Relaxed structures: Ag

Films of Ag with (10-11) faces were cut to different thicknesses. Each has the bulk's composition, and bare surfaces. The in-plane lattice was held at the bulk's, and all atoms relaxed.

Ag (P63/mmc), relaxed in r2SCAN+D3(BJ):
{"group": "P6_3/mmc", "cell": {"a": 2.879, "c": 4.714}, "sites": [["Ag", "2c", "1/3", "2/3", 0.25]]}

The (10-11) surface of Ag (P63/mmc), 4.4 Å film, relaxed in r2SCAN:
4
Lattice="2.9026 0 0 -1.4513 5.3767 0 0 0 15.5529" pbc="T T F"
Ag 0 1.796 6.506
Ag 0 4.684 6.863
Ag 1.451 2.989 8.69
Ag 0 0.5 9.047

The (10-11) surface of Ag (P63/mmc), 4.4 Å film, relaxed in PBEsol:
4
Lattice="2.866 0 0 -1.433 5.3118 0 0 0 15.5529" pbc="T T F"
Ag 0 1.777 6.525
Ag 0 4.625 6.87
Ag 1.433 2.955 8.683
Ag 0 0.492 9.028

The (10-11) surface of Ag (P63/mmc), 6.6 Å film, relaxed in r2SCAN:
6
Lattice="2.9026 0 0 -1.4513 5.3767 0 0 0 17.7412" pbc="T T F"
Ag 0 1.771 6.547
Ag 0 4.671 6.818
Ag 1.451 2.995 8.668
Ag 0 0.449 9.074
Ag 0 4.149 10.923
Ag 1.451 1.673 11.194

The (10-11) surface of Ag (P63/mmc), 6.6 Å film, relaxed in PBEsol:
6
Lattice="2.866 0 0 -1.433 5.3118 0 0 0 17.7412" pbc="T T F"
Ag 0 1.756 6.572
Ag 0 4.615 6.843
Ag 1.433 2.958 8.677
Ag 0 0.444 9.064
Ag 0 4.099 10.898
Ag 1.433 1.646 11.169

The (10-11) surface of Ag (P63/mmc), 8.8 Å film, relaxed in r2SCAN:
8
Lattice="2.9026 0 0 -1.4513 5.3767 0 0 0 19.9294" pbc="T T F"
Ag 0 1.772 6.518
Ag 0 4.665 6.81
Ag 1.451 2.976 8.671
Ag 0 0.465 9.052
Ag 0 4.127 10.877
Ag 1.451 1.616 11.258
Ag 1.451 5.303 13.12
Ag 0 2.82 13.411

The (10-11) surface of Ag (P63/mmc), 8.8 Å film, relaxed in PBEsol:
8
Lattice="2.866 0 0 -1.433 5.3118 0 0 0 19.9294" pbc="T T F"
Ag 0 1.757 6.556
Ag 0 4.612 6.85
Ag 1.433 2.94 8.688
Ag 0 0.459 9.059
Ag 0 4.078 10.871
Ag 1.433 1.597 11.241
Ag 1.433 5.236 13.079
Ag 0 2.779 13.374

The (10-11) surface of Ag (P63/mmc), 10.9 Å film, relaxed in r2SCAN:
10
Lattice="2.9026 0 0 -1.4513 5.3767 0 0 0 22.1177" pbc="T T F"
Ag 0 1.761 6.514
Ag 0 4.653 6.8
Ag 1.451 2.971 8.653
Ag 0 0.448 9.042
Ag 0 4.11 10.887
Ag 1.451 1.63 11.231
Ag 1.451 5.292 13.076
Ag 0 2.769 13.464
Ag 1.451 1.087 15.317
Ag 1.451 3.979 15.603

The (10-11) surface of Ag (P63/mmc), 10.9 Å film, relaxed in PBEsol:
10
Lattice="2.866 0 0 -1.433 5.3118 0 0 0 22.1177" pbc="T T F"
Ag 0 1.748 6.564
Ag 0 4.602 6.853
Ag 1.433 2.936 8.684
Ag 0 0.445 9.062
Ag 0 4.063 10.889
Ag 1.433 1.608 11.229
Ag 1.433 5.226 13.055
Ag 0 2.735 13.434
Ag 1.433 1.069 15.265
Ag 1.433 3.923 15.554

The (10-11) surface of Ag (P63/mmc), 10.9 Å film, relaxed in r2SCAN+D3(BJ):
10
Lattice="2.8787 0 0 -1.4394 5.3324 0 0 0 22.1177" pbc="T T F"
Ag 0 1.753 6.519
Ag 0 4.613 6.805
Ag 1.439 2.946 8.668
Ag 0 0.444 9.046
Ag 0 4.079 10.89
Ag 1.439 1.613 11.228
Ag 1.439 5.249 13.072
Ag 0 2.747 13.45
Ag 1.439 1.08 15.313
Ag 1.439 3.939 15.599
